Relaxed structures: YSb

In YSb, every Sb atom was replaced by P, S or As. Each began in the structure of YSb, and the atoms and the lattice relaxed within its symmetry.

YSb (Fm-3m), relaxed in BLYP (VASP):
{"group": "Fm-3m", "cell": {"a": 6.319}, "sites": [["Sb", "4a", 0, 0, 0], ["Y", "4b", 0, 0, 0.5]]}

YP (Fm-3m), relaxed in BLYP (VASP):
{"group": "Fm-3m", "cell": {"a": 5.757}, "sites": [["P", "4a", 0, 0, 0], ["Y", "4b", 0, 0, 0.5]]}

YAs (Fm-3m), held on the lattice of YSb, relaxed in PBEsol (our DFT code):
{"group": "Fm-3m", "cell": {"a": 6.116}, "sites": [["As", "4a", 0, 0, 0], ["Y", "4b", 0, 0, 0.5]]}

YAs (Fm-3m), held on the lattice of YSb, relaxed in BLYP (VASP):
{"group": "Fm-3m", "cell": {"a": 6.319}, "sites": [["As", "4a", 0, 0, 0], ["Y", "4b", 0, 0, 0.5]]}
